La4PdO8 (Cmmm)

La4PdO8 was modelled from La4NiO8 (Cmmm) by replacing Ni by Pd.

r2SCAN: meta-GGA DFT (VASP), gave the structure
PBE0: hybrid DFT (VASP), at the r2SCAN geometry
PBEsol: plane-wave DFT (Quantum ESPRESSO), relaxed for itself
CHGNet 0.3.0+D3(BJ): machine-learned potential, relaxed for itself

Computing times, on virtual CPUs of a shared Intel Xeon server
Method | k-points | One run
r2SCAN (VASP) | 5×5×5 | not given
PBEsol (Quantum ESPRESSO) | 5×5×5 | 2.8 min on 8 CPUs
PBE0 (VASP) | 3×3×3 | not given
CHGNet 0.3.0+D3(BJ) | n/a | under 1 s on 1 CPU
One run is the wall time to compute the 13-atom cell from scratch, at fixed geometry with those k-points, plus any analysis of its bands, orbitals and charges, which differs between methods.

A machine-learned potential finds that this structure, once disturbed, distorts and gains at least 33 meV per atom.

The crystal is orthorhombic (Cmmm). Its primitive cell in extended XYZ format, in Å:
13
Lattice="-6.3408 0 2.7292 6.3408 0 2.7292 0 5.3759 0" pbc="T T T"
O 2.423 0 2.729
O -2.423 0 2.729
O 0 1.359 4.028
O 0 1.359 1.43
O -4.264 2.688 2.729
O 4.264 2.688 2.729
O 0 4.017 1.43
O 0 4.017 4.028
Pd 0 2.688 0
La 4.637 0 2.729
La -4.637 0 2.729
La 1.686 2.688 2.729
La -1.686 2.688 2.729

Pd has 6 O at 1.95 to 2.08 Å.

Method | Band gap (eV) | Formation energy (eV/atom) | Volume per atom (Å³)
r2SCAN | 1.63 | −2.969 | 14.31
PBE0 | 3.50 | n/a | n/a
PBEsol | 1.30 | −2.734 | 13.98
CHGNet 0.3.0+D3(BJ) | n/a | n/a | 14.03

In r2SCAN the gap is nearly direct; the valence edge is mainly O p; the conduction edge is mainly Pd d and O p.

At 0 K, CHGNet 0.3.0+D3(BJ) finds it unstable, with imaginary vibration at the zone centre (down to 119i cm⁻¹).